Relaxed structures: Ag8Ge

In Ag8Ge, a fraction x of the Ge atoms was replaced by Si. Every composition used one cell of 18 atoms with 2 of these sites, and the atoms and the lattice relaxed.

Ag8Ge (C2/m), relaxed in r2SCAN:
{"group": "C2/m", "cell": {"a": 9.601, "b": 8.661, "c": 4.147, "beta": 115.47}, "sites": [["Ag", "4g", 0, 0.3332, 0], ["Ag", "4i", 0.1669, 0.5, 0.6663], ["Ag", "8j", 0.1663, 0.1664, 0.6664], ["Ge", "2a", 0, 0, 0]]}

Ag8Ge (C2/m), relaxed in PBEsol:
{"group": "C2/m", "cell": {"a": 9.5, "b": 8.573, "c": 4.08, "beta": 115.31}, "sites": [["Ag", "4g", 0, 0.333, 0], ["Ag", "4i", 0.1672, 0.5, 0.6667], ["Ag", "8j", 0.1663, 0.1663, 0.6664], ["Ge", "2a", 0, 0, 0]]}

Ag16SiGe (C2/m), relaxed in PBEsol:
{"group": "C2/m", "cell": {"a": 9.481, "b": 8.542, "c": 8.148, "beta": 115.56}, "sites": [["Ag", "4g", 0, 0.3316, 0], ["Ag", "4h", 0, 0.3321, 0.5], ["Ag", "4i", 0.1678, 0.5, 0.3339], ["Ag", "4i", 0.1689, 0.5, 0.8348], ["Ag", "8j", 0.1638, 0.1646, 0.8348], ["Ag", "8j", 0.1663, 0.1658, 0.3302], ["Ge", "2c", 0, 0, 0.5], ["Si", "2a", 0, 0, 0]]}

Ag8Si (C2/m), relaxed in r2SCAN:
{"group": "C2/m", "cell": {"a": 9.532, "b": 8.599, "c": 4.132, "beta": 115.53}, "sites": [["Ag", "4g", 0, 0.3307, 0], ["Ag", "4i", 0.1694, 0.5, 0.6689], ["Ag", "8j", 0.1641, 0.1643, 0.6643], ["Si", "2a", 0, 0, 0]]}

Ag8Si (C2/m), relaxed in PBEsol:
{"group": "C2/m", "cell": {"a": 9.432, "b": 8.51, "c": 4.066, "beta": 115.36}, "sites": [["Ag", "4g", 0, 0.3305, 0], ["Ag", "4i", 0.1696, 0.5, 0.6693], ["Ag", "8j", 0.164, 0.1642, 0.6642], ["Si", "2a", 0, 0, 0]]}
